Relaxed structures: Zr2N2O

Biaxial strain was applied to Zr2N2O in the (001) plane. Positive strain is tensile. Indices refer to the conventional cell of the ordered crystal (P21/m). The atoms and the rest of the lattice relaxed, so that the only stress is the imposed one.

Zr2N2O (P21/m), relaxed in PBE:
{"group": "P2_1/m", "cell": {"a": 4.322, "b": 3.478, "c": 8.751, "beta": 100.63}, "sites": [["N", "2e", 0.2151, 0.75, 0.9032], ["N", "2e", 0.3304, 0.75, 0.2491], ["O", "2e", 0.1841, 0.75, 0.564], ["Zr", "2e", 0.1198, 0.25, 0.6715], ["Zr", "2e", 0.2907, 0.25, 0.107]]}

Zr2N2O (P21/m), -3% biaxial strain in the (001) plane, relaxed in PBE:
{"group": "P2_1/m", "cell": {"a": 4.192, "b": 3.373, "c": 8.97, "beta": 98.75}, "sites": [["N", "2e", 0.2206, 0.75, 0.9087], ["N", "2e", 0.3242, 0.75, 0.2496], ["O", "2e", 0.2005, 0.75, 0.5591], ["Zr", "2e", 0.1357, 0.25, 0.6692], ["Zr", "2e", 0.2851, 0.25, 0.1051]]}

Zr2N2O (P21/m), -1.5% biaxial strain in the (001) plane, relaxed in PBE:
{"group": "P2_1/m", "cell": {"a": 4.257, "b": 3.425, "c": 8.847, "beta": 99.74}, "sites": [["N", "2e", 0.2175, 0.75, 0.9054], ["N", "2e", 0.328, 0.75, 0.2493], ["O", "2e", 0.1922, 0.75, 0.5616], ["Zr", "2e", 0.1273, 0.25, 0.6704], ["Zr", "2e", 0.288, 0.25, 0.1059]]}

Zr2N2O (P21/m), +1.5% biaxial strain in the (001) plane, relaxed in PBE:
{"group": "P2_1/m", "cell": {"a": 4.387, "b": 3.53, "c": 8.671, "beta": 101.45}, "sites": [["N", "2e", 0.2133, 0.75, 0.9016], ["N", "2e", 0.3315, 0.75, 0.249], ["O", "2e", 0.1765, 0.75, 0.5663], ["Zr", "2e", 0.1128, 0.25, 0.6723], ["Zr", "2e", 0.2932, 0.25, 0.1083]]}

Zr2N2O (P21/m), +3% biaxial strain in the (001) plane, relaxed in PBE:
{"group": "P2_1/m", "cell": {"a": 4.452, "b": 3.582, "c": 8.604, "beta": 102.2}, "sites": [["N", "2e", 0.2121, 0.75, 0.9006], ["N", "2e", 0.3311, 0.75, 0.249], ["O", "2e", 0.1694, 0.75, 0.5685], ["Zr", "2e", 0.1058, 0.25, 0.6729], ["Zr", "2e", 0.2957, 0.25, 0.1097]]}

Zr2N2O (P21/m), +3% biaxial strain in the (001) plane, other dimensions held, relaxed in PBE:
{"group": "P2_1/m", "cell": {"a": 4.451, "b": 3.582, "c": 8.76, "beta": 100.95}, "sites": [["N", "2e", 0.215, 0.75, 0.9026], ["N", "2e", 0.3258, 0.75, 0.2474], ["O", "2e", 0.1654, 0.75, 0.5686], ["Zr", "2e", 0.1093, 0.25, 0.6722], ["Zr", "2e", 0.2926, 0.25, 0.1083]]}
